Computed properties of PdNb2S4Se2 (C2/m)

The starting structure is a calculated one from the Open Quantum Materials Database.

We optimised the atoms and lattice with plane-wave r2SCAN+D3(BJ) in our DFT code, keeping the symmetry. For comparison we relaxed it with rVV10 (our DFT code).

Computing times, on virtual CPUs of a shared AMD EPYC server
Method | k-points | One run
r2SCAN+D3(BJ) (our DFT code) | 9×9×9 | 2 min on 2 CPUs
r2SCAN+D3(BJ) (VASP) | 9×9×9 | not given
rVV10 (our DFT code) | 9×9×9 | 83 s on 2 CPUs
r2SCAN+D3(BJ)-ATM (our DFT code) | 9×9×9 | 73 s on 2 CPUs
HSE06+D3(BJ) (our DFT code) | 9×9×9 | 3 min on 16 CPUs
One run is the wall time to compute the 9-atom cell from scratch, at fixed geometry with those k-points, plus any analysis of its bands, orbitals and charges, which differs between methods.

The formation energy's elemental references include the S8 molecule. The density of states is a broadened average over interpolated bands, and can be 20% or more from the value at the Fermi level itself.

Property | r2SCAN+D3(BJ) | rVV10
Formation energy (eV/atom) | −0.972 | −0.856
Volume per atom (Å³) | 20.12 | 20.90
Density of states at E_F (states/eV per atom) | 0.16 | 0.17
Highest phonon at Γ (cm⁻¹) | n/a | 357

It has no band gap in r2SCAN+D3(BJ). It has none in HSE06+D3(BJ) either.

At 0 K, rVV10 finds no imaginary vibration at the zone centre.

The crystal is monoclinic, C2/m (No. 12), with a = 12.142 Å, b = 3.301 Å, c = 9.953 Å, β = 114.8°. Its sites are S 4i (0.2104, 0, 0.125), 4i (0.3343, 0, 0.455); Se 4i (0.0024, 0, 0.248); Nb 4i (0.6823, 0, 0.293); Pd 2a (0, 0, 0).